Relaxed structures: As2Te3

One point defect at a time was put into As2Te3: Te vacancy (site 1 of 3); As-on-Te antisite (site 3 of 3); Te interstitial. The perfect cell has 30 atoms. Its lattice was held, and the atoms relaxed.

As2Te3 (C2/m), relaxed in r2SCAN+D3(BJ)-ATM (our DFT code):
{"group": "C2/m", "cell": {"a": 14.656, "b": 4.021, "c": 10.009, "beta": 94.84}, "sites": [["As", "4i", 0.1177, 0.5, 0.4364], ["As", "4i", 0.2054, 0, 0.1414], ["Te", "4i", 0.0353, 0, 0.286], ["Te", "4i", 0.1286, 0.5, 0.9685], ["Te", "4i", 0.222, 0, 0.6643]]}

A neutral Te vacancy (site 1 of 3) in As2Te3 (C2/m), 30-atom cell, relaxed in r2SCAN+D3(BJ)-ATM (our DFT code):
29
Lattice="7.3277 -6.0314 -0.0786 -7.3277 -6.0314 0.0786 0.7369 0 -9.9819" pbc="T T T"
Te -1.165 -6.031 -9.664
Te -1.17 -10.046 -9.65
Te -1.17 -2.017 -9.65
As 3.676 -8.06 -8.58
As 3.676 -4.003 -8.58
As -3.679 -6.031 -8.543
Te 1.074 -8.048 -7.125
Te 1.074 -4.015 -7.125
Te -6.237 -6.031 -6.978
Te 4.565 -6.031 -6.714
Te -2.689 -8.059 -6.558
Te -2.689 -4.004 -6.558
As 2.153 -6.031 -5.656
As 2.192 -10.037 -5.599
As 2.192 -2.026 -5.599
As -1.516 -9.979 -4.393
As -1.516 -2.083 -4.393
As -1.504 -6.031 -4.338
Te 3.455 -8.048 -3.381
Te 3.455 -4.015 -3.381
Te -3.901 -6.031 -3.276
Te -0.384 -8.083 -2.922
Te -0.384 -3.98 -2.922
As 4.413 -6.031 -1.506
As -2.91 -8.05 -1.372
As -2.91 -4.012 -1.372
Te 2.001 -6.031 -0.351
Te 1.901 -10.064 -0.315
Te 1.901 -1.999 -0.315

A neutral As-on-Te antisite (site 3 of 3) in As2Te3 (C2/m), 30-atom cell, relaxed in PBE+D3(BJ) (VASP):
30
Lattice="7.03 -6.0525 -0.1676 -7.03 -6.0525 0.1676 0.8314 0 -9.6839" pbc="T T T"
Te -0.931 -10.106 -9.253
Te -0.837 -6.053 -9.273
Te -0.931 -1.999 -9.253
As 3.438 -7.914 -8.527
As 3.438 -4.191 -8.527
As -3.419 -6.053 -8.179
Te 0.968 -8.064 -6.976
Te 0.968 -4.041 -6.976
Te -6.017 -6.053 -6.808
Te 4.496 -6.053 -6.461
Te -2.506 -8.093 -6.29
Te -2.506 -4.012 -6.29
As 2.059 -10.094 -5.401
As 2.03 -6.053 -5.422
As 2.059 -2.011 -5.401
As -1.369 -6.053 -4.413
As -1.145 -10.109 -4.178
As -1.145 -1.996 -4.178
Te 3.38 -8.076 -3.357
Te 3.38 -4.029 -3.357
Te -3.749 -6.053 -3.206
Te 6.925 -6.053 -2.779
Te -0.131 -8.024 -2.731
Te -0.131 -4.081 -2.731
As 4.165 -6.053 -1.428
As -2.666 -8.083 -1.293
As -2.666 -4.022 -1.293
Te 1.75 -10.057 -0.427
As 1.817 -6.053 -0.422
Te 1.75 -2.048 -0.427

A neutral As-on-Te antisite (site 3 of 3) in As2Te3 (C2/m), 30-atom cell, relaxed in r2SCAN+D3(BJ)-ATM (our DFT code):
30
Lattice="7.3277 -6.0314 -0.0786 -7.3277 -6.0314 0.0786 0.7369 0 -9.9819" pbc="T T T"
Te -1.182 -10.07 -9.619
Te -1.133 -6.031 -9.618
Te -1.182 -1.992 -9.619
As 3.546 -7.892 -8.748
As 3.546 -4.17 -8.748
As -3.644 -6.031 -8.491
Te 1.005 -8.03 -7.178
Te 1.005 -4.033 -7.178
Te -6.289 -6.031 -7.087
Te 4.519 -6.031 -6.682
Te -2.785 -8.039 -6.592
Te -2.785 -4.024 -6.592
As 2.109 -10.045 -5.686
As 2.083 -6.031 -5.689
As 2.109 -2.018 -5.686
As -1.429 -6.031 -4.374
As -1.321 -10.066 -4.258
As -1.321 -1.997 -4.258
Te 3.546 -8.047 -3.357
Te 3.546 -4.016 -3.357
Te -3.824 -6.031 -3.283
Te 7.088 -6.031 -2.866
Te -0.278 -8.017 -2.827
Te -0.278 -4.046 -2.827
As 4.303 -6.031 -1.395
As -2.873 -8.056 -1.338
As -2.873 -4.007 -1.338
Te 1.911 -10.02 -0.358
Te 1.911 -2.043 -0.358
As 2.022 -6.031 -0.32

A neutral Te interstitial in As2Te3 (C2/m), 30-atom cell, relaxed in PBE+D3(BJ) (VASP):
31
Lattice="7.03 -6.0525 -0.1676 -7.03 -6.0525 0.1676 0.8314 0 -9.6839" pbc="T T T"
Te -0.884 -2.114 -9.274
Te -0.786 -6.022 -9.24
Te -1.103 -9.369 -8.593
As 3.616 -8.099 -8.292
As 3.248 -3.996 -8.286
As -3.547 -6.114 -8.201
Te 1.124 -7.969 -6.801
Te -6.022 -6.134 -6.835
Te 0.905 -4.093 -6.801
Te 4.593 -5.993 -6.478
Te -2.533 -4.142 -6.341
Te -2.692 -8.036 -6.218
As 2.069 -10.098 -5.355
As 2.234 -6.061 -5.174
As 1.882 -1.986 -5.229
As -1.298 -2.167 -4.54
As -1.229 -10.066 -4.401
As -1.084 -6.141 -4.251
Te 3.267 -8.23 -3.514
Te 7.032 -6.191 -3.39
Te 3.434 -4.026 -3.296
Te -3.577 -6.069 -3.215
Te 0.014 -4.036 -2.889
Te -0.081 -8.137 -2.689
As 4.094 -6.307 -1.58
As -2.371 -4.123 -1.288
As -2.697 -7.965 -1.245
Te -0.647 -11.195 -0.493
Te 2.079 -9.991 -0.528
Te 1.71 -2.016 -0.472
Te 1.66 -6.098 -0.361

A neutral Te interstitial in As2Te3 (C2/m), 30-atom cell, relaxed in r2SCAN+D3(BJ)-ATM (our DFT code):
31
Lattice="7.3277 -6.0314 -0.0786 -7.3277 -6.0314 0.0786 0.7369 0 -9.9819" pbc="T T T"
Te -1.061 -6.011 -9.672
Te -1.071 -2.148 -9.612
Te -1.147 -9.314 -8.748
As 3.802 -8.06 -8.548
As -3.842 -6.047 -8.473
As 3.552 -3.904 -8.445
Te -6.303 -6.095 -7.197
Te 0.972 -4.139 -7.056
Te 1.194 -7.904 -6.971
Te 4.666 -5.99 -6.637
Te -2.768 -4.143 -6.57
Te -3.022 -8.052 -6.41
As 1.806 -2.021 -5.645
As 2.201 -9.913 -5.508
As 2.311 -6.003 -5.439
As -1.543 -2.215 -4.638
As -1.474 -10.069 -4.51
As -1.268 -6.12 -4.301
Te 3.347 -8.223 -3.62
Te 7.114 -6.184 -3.477
Te 3.558 -4.093 -3.292
Te -3.709 -6.165 -3.21
Te -0.24 -4.03 -2.98
Te -0.26 -8.127 -2.85
As 4.373 -6.236 -1.641
As -2.859 -7.927 -1.296
As -2.648 -4.1 -1.302
Te -0.81 -10.979 -0.693
Te 1.922 -2.02 -0.365
Te 2.131 -10.018 -0.315
Te 2.066 -6.057 -0.322
